Relaxed structures: Ni

In pure Ni, the spins of the Ni atoms were started parallel, alternating in sign from one plane of Ni to the next, or absent. The atoms, the lattice and the sizes of the moments relaxed in each state.

Ni (Fm-3m), spins ferromagnetic, relaxed in PBEsol (GPAW):
{"group": "Fm-3m", "cell": {"a": 3.466}, "sites": [["Ni", "4a", 0, 0, 0]]}

Ni (Fm-3m), spins ferromagnetic, relaxed in RPBE (VASP):
{"group": "Fm-3m", "cell": {"a": 3.553}, "sites": [["Ni", "4a", 0, 0, 0]]}

Ni (Fm-3m), spins ferromagnetic, relaxed in r2SCAN (VASP):
{"group": "Fm-3m", "cell": {"a": 3.478}, "sites": [["Ni", "4a", 0, 0, 0]]}

Ni (started in Fm-3m), spins alternating (001) planes, relaxed in PBEsol (GPAW):
{"group": "I4/mmm", "cell": {"a": 2.447, "c": 3.459}, "sites": [["Ni", "2a", 0, 0, 0]]}

Ni (started in Fm-3m), spins alternating (001) planes, relaxed in RPBE (VASP):
{"group": "I4/mmm", "cell": {"a": 2.51, "c": 3.542}, "sites": [["Ni", "2a", 0, 0, 0]]}

Ni (Fm-3m), no spin, relaxed in PBEsol (GPAW):
{"group": "Fm-3m", "cell": {"a": 3.46}, "sites": [["Ni", "4a", 0, 0, 0]]}

Ni (Fm-3m), no spin, relaxed in RPBE (VASP):
{"group": "Fm-3m", "cell": {"a": 3.546}, "sites": [["Ni", "4a", 0, 0, 0]]}

Ni (Fm-3m), no spin, relaxed in r2SCAN (VASP):
{"group": "Fm-3m", "cell": {"a": 3.465}, "sites": [["Ni", "4a", 0, 0, 0]]}
